Orthorhombic Pb2Hg2S3Te from first principles

This crystal was derived from Pb2Cd2S3Te (Amm2; itself made from CdS by substitution) by replacing Cd by Hg.

How was it computed?
HSE06: hybrid DFT (VASP), gave the structure
r2SCAN: meta-GGA DFT (VASP), relaxed for itself

Computing times, on virtual CPUs of a shared Intel Xeon server
Method | k-points | One run
HSE06 (VASP) | 4×2×2 | 5.9 min on 4 CPUs
r2SCAN (VASP) | 5×3×3 | 5.2 min on 1 CPU
HSE12 (VASP) | 3×2×2 | 1.9 min on 4 CPUs
One run is the wall time to compute the 8-atom cell from scratch, at fixed geometry with those k-points, plus any analysis of its bands, orbitals and charges, which differs between methods. Semilocal runs correct the energies, forces and stresses of HSE06 (VASP) for a coarse k-mesh, and a single run's time leaves them out.

A machine-learned potential finds that this structure, once disturbed, distorts and gains at least 33 meV per atom. Spin-orbit coupling is left out of the properties listed below, though the crystal holds Hg, Pb and Te. The formation energy's elemental references include the S8 molecule. The HSE06 k-mesh is coarse, which can put its gap about 0.05 eV off.

Where are the atoms?
The crystal is orthorhombic (Amm2). Its primitive cell in extended XYZ format, in Å:
8
Lattice="4.2959 0 0 0 5.0526 5.7699 0 -5.0526 5.7699" pbc="T T T"
S 0 -2.883 7.185
S 0 2.883 7.185
S 2.148 0 9.233
Hg 2.148 -1.941 2.756
Hg 2.148 1.941 2.756
Te 2.148 0 4.726
Pb 0 0 11.055
Pb 0 0 7.032

What does the calculation predict?
Property | Method and value
Band gap (eV) | HSE06 gives 1.08, r2SCAN gives 0.59
Formation energy (eV/atom) | HSE06 gives −0.257, r2SCAN gives −0.290
Volume per atom (Å³) | HSE06 gives 31.31, r2SCAN gives 31.08
Harmonic-mean electron mass (m_e) | r2SCAN gives 0.325

In HSE06 the gap is indirect; the valence edge is mainly S p and Pb s. PBEsol in the program VASP disagrees on the band gap, giving 0.29 eV. SG4 typically makes a semiconductor's gap 1.2 eV too narrow. SG4 in the program VASP disagrees on the band gap, giving 0.31 eV. GLLB-SC in the program GPAW has no result, as it didn't converge within the allowed steps.

What is known of its stability?
At 0 K, the machine-learned potential PET-MAD-S 1.6 finds it unstable, with imaginary vibration at the zone centre (down to 35i cm⁻¹).